AuZn5Ga4 (R-3m)

This crystal was built from AgZn5Ga4 (R-3m) by replacing Ag by Au.

r2SCAN: meta-GGA DFT (our DFT code), gave the structure
PBEsol: plane-wave DFT (our DFT code), relaxed for itself
SevenNet-l3i5: machine-learned potential, relaxed for itself

Computing times, on virtual CPUs of a shared Intel Xeon server
Method | k-points | One run
r2SCAN (our DFT code) | 12×12×12 | 3.6 min on 2 CPUs
r2SCAN (VASP) | 12×12×12 | not given
PBEsol (our DFT code) | 12×12×12 | 4 min on 1 CPU
r2SCAN+SOC (our DFT code) | 12×12×12 | 2.1 min on 6 CPUs
HSE06 (our DFT code) | 11×11×11 | 92 s on 16 CPUs
HSE12s (our DFT code) | 11×11×11 | 94 s on 16 CPUs
SevenNet-l3i5 | n/a | under 1 s on 1 CPU
One run is the wall time to compute the 10-atom cell from scratch, at fixed geometry with those k-points, plus any analysis of its bands, orbitals and charges, which differs between methods.

The density of states is a broadened average over interpolated bands, and can be 20% or more from the value at the Fermi level itself.

data_AuZn5Ga4
_symmetry_space_group_name_H-M 'R-3m'
_symmetry_Int_Tables_number 166
_cell_length_a 3.019
_cell_length_b 3.019
_cell_length_c 61.173
_cell_angle_alpha 90
_cell_angle_beta 90
_cell_angle_gamma 120
loop_
_atom_site_label
_atom_site_fract_x
_atom_site_fract_y
_atom_site_fract_z
Zn1 0 0 0.5
Zn2 0 0 0.1005
Zn3 0 0 0.2998
Ga1 0 0 0.1997
Ga2 0 0 0.4005
Au1 0 0 0

Formation energy (eV/atom): r2SCAN gives 0.037, PBEsol gives −0.002, SevenNet-l3i5 gives 0.008
Volume per atom (Å³): r2SCAN gives 16.10, PBEsol gives 15.84, SevenNet-l3i5 gives 17.20
Bulk modulus (GPa): PBEsol gives 80
Density of states at E_F (states/eV per atom): r2SCAN gives 0.29, PBEsol gives 0.29
Highest phonon at Γ (cm⁻¹): PBEsol gives 225, SevenNet-l3i5 gives 168

It has no band gap in r2SCAN. It has none in HSE06 or HSE12s either.

At 0 K, PBEsol finds no imaginary vibration at the zone centre, though SevenNet-l3i5 finds almost no stiffness against one strain. In r2SCAN it is unstable against its elements.